Computed properties of Co5AlSi4 (P4/mmm)

Co5AlSi4 was built from Fe5AlSi4 (P4/mmm) by replacing Fe by Co.

How was it computed?
VASP relaxed the cell in r2SCAN, with PBE PAW potentials (Al, Si, Co), a 500 eV cutoff, Gaussian smearing of 0.1 eV. That geometry also served for OFR2 (VASP). A copy was also relaxed with PBEsol (VASP) and the machine-learned potential PET-OMat-S.

Computing times, on virtual CPUs of a shared Intel Xeon server
Method | k-points | One run
r2SCAN (VASP) | 11×11×2 | not given
r2SCAN (GPAW) | 11×11×2 | 8.4 min on 8 CPUs
PBEsol (VASP) | 11×11×2 | not given
OFR2 (VASP) | 11×11×2 | not given
HSE06 (VASP) | 16×16×4 | not given
PET-OMat-S | n/a | under 1 s on 1 CPU
PBEsol+DMFT (w2dynamics) | 12×12×2 | not given
One run is the wall time to compute the 10-atom cell from scratch, at fixed geometry with those k-points, plus any analysis of its bands, orbitals and charges, which differs between methods. HSE06 (VASP) takes its exact exchange from every second k-point along each axis. DMFT's k-points and times are for primitive cells, which can have fewer atoms, and one run covers its bands and all the iterations of its loop.

r2SCAN tends to overstate a metal's moments. OFR2 is an orbital-free form of r2SCAN, made for metals, which takes the density's Laplacian in place of the kinetic energy density. The density of states is a broadened average over interpolated bands, and can be 20% or more from the value at the Fermi level itself. The spins were started parallel, and another order may lie lower.

Where are the atoms?
data_Co5AlSi4
_symmetry_space_group_name_H-M 'P4/mmm'
_symmetry_Int_Tables_number 123
_cell_length_a 2.772
_cell_length_b 2.772
_cell_length_c 13.877
_cell_angle_alpha 90
_cell_angle_beta 90
_cell_angle_gamma 90
loop_
_atom_site_label
_atom_site_fract_x
_atom_site_fract_y
_atom_site_fract_z
Al1 0.5 0.5 0.5
Si1 0.5 0.5 0.0998
Si2 0.5 0.5 0.2994
Co1 0 0 0
Co2 0 0 0.1962
Co3 0 0 0.3899

What is known of its stability?
At 0 K, PET-OMat-S finds no imaginary vibration in a supercell of 40 atoms.

What does the calculation predict?
Property | r2SCAN | PBEsol | PET-OMat-S | OFR2
Formation energy (eV/atom) | −0.447 | −0.583 | −0.479 | n/a
Spin moment per atom (μB) | 0.41 | 0.19 | n/a | 0.38
Volume per atom (Å³) | 10.66 | 10.61 | 10.98 | n/a
Bulk modulus (GPa) | n/a | n/a | 190 | n/a
Density of states at E_F (states/eV per atom) | 0.14 | 0.76 | n/a | 0.38

It has no band gap in r2SCAN, and the states at the Fermi level are mainly Co d. It has none in HSE06 either. Dynamical mean-field theory (PBEsol+DMFT in w2dynamics; U = 7.3 eV and J = 0.88 eV on Co d) describes the paramagnet at 600 K. Such results depend on U and J. The paramagnet is a Fermi liquid. It has a mass enhancement of 1.5 and no large unscreened d moment.